Relaxed structures: PdPt

In PdPt, one Pd atom in 16 was replaced by Li or Zn. All runs used one cell of 32 atoms, in which the atoms and the lattice relaxed.

Li substituting for Pd in PdPt (R-3m), 1 in 16, relaxed in LDA (VASP):
{"group": "R-3m", "cell": {"a": 10.903, "c": 13.42}, "sites": [["Li", "3b", 0, 0, 0.5], ["Pd", "9d", 0, 0.5, 0.5], ["Pd", "18g", 0, 0.2467, 0.5], ["Pd", "18h", 0.0836, 0.1673, 0.1674], ["Pt", "3a", 0, 0, 0], ["Pt", "9e", 0, 0.5, 0], ["Pt", "18f", 0, 0.2512, 0], ["Pt", "18h", 0.0823, 0.1646, 0.6645]]}

Zn substituting for Pd in PdPt (R-3m), 1 in 16, relaxed in LDA (VASP):
{"group": "R-3m", "cell": {"a": 10.916, "c": 13.434}, "sites": [["Pd", "9d", 0, 0.5, 0.5], ["Pd", "18g", 0, 0.2473, 0.5], ["Pd", "18h", 0.0836, 0.1671, 0.1671], ["Pt", "3a", 0, 0, 0], ["Pt", "9e", 0, 0.5, 0], ["Pt", "18f", 0, 0.2508, 0], ["Pt", "18h", 0.0827, 0.1654, 0.6653], ["Zn", "3b", 0, 0, 0.5]]}
